Relaxed structures: TiO2

In TiO2, a fraction x of the Ti atoms was replaced by Ge. Every composition used one cell of 9 atoms with 3 of these sites, and the atoms and the lattice relaxed.

TiO2 (P6222), relaxed in vdW-DF-cx (SIESTA):
{"group": "P6_222", "cell": {"a": 5.659, "c": 6.285}, "sites": [["O", "6j", 0.2084, 0.4169, 0.5], ["Ti", "3c", 0, 0.5, "2/3"]]}

Ti2GeO6 (C222), relaxed in r2SCAN (VASP):
{"group": "C222", "cell": {"a": 5.668, "b": 9.68, "c": 6.174}, "sites": [["Ge", "2c", 0, 0.5, 0.5], ["O", "4g", 0, 0.2091, 0], ["O", "8l", 0.1793, 0.3975, 0.6625], ["Ti", "4k", 0.25, 0.25, 0.8295]]}

Ti2GeO6 (C222), relaxed in vdW-DF-cx (SIESTA):
{"group": "C222", "cell": {"a": 5.635, "b": 9.595, "c": 6.211}, "sites": [["Ge", "2c", 0, 0.5, 0.5], ["O", "4g", 0, 0.2072, 0], ["O", "8l", 0.1893, 0.4003, 0.6646], ["Ti", "4k", 0.25, 0.25, 0.8304]]}

TiGe2O6 (C222), unstable to distortion according to a learned potential, relaxed in r2SCAN (VASP):
{"group": "C222", "cell": {"a": 5.409, "b": 9.727, "c": 6.051}, "sites": [["Ge", "4k", 0.25, 0.25, 0.3389], ["O", "4h", 0, 0.2, 0.5], ["O", "8l", 0.1882, 0.3918, 0.1735], ["Ti", "2b", 0, 0.5, 0]]}

TiGe2O6 (C222), unstable to distortion according to a learned potential, relaxed in vdW-DF-cx (SIESTA):
{"group": "C222", "cell": {"a": 5.339, "b": 9.726, "c": 6.114}, "sites": [["Ge", "4k", 0.25, 0.25, 0.3391], ["O", "4h", 0, 0.1864, 0.5], ["O", "8l", 0.1939, 0.3937, 0.1716], ["Ti", "2b", 0, 0.5, 0]]}

GeO2 (P6222), unstable to distortion according to a learned potential, relaxed in vdW-DF-cx (SIESTA):
{"group": "P6_222", "cell": {"a": 5.319, "c": 6.013}, "sites": [["Ge", "3c", 0, 0.5, "2/3"], ["O", "6j", 0.1874, 0.3748, 0.5]]}
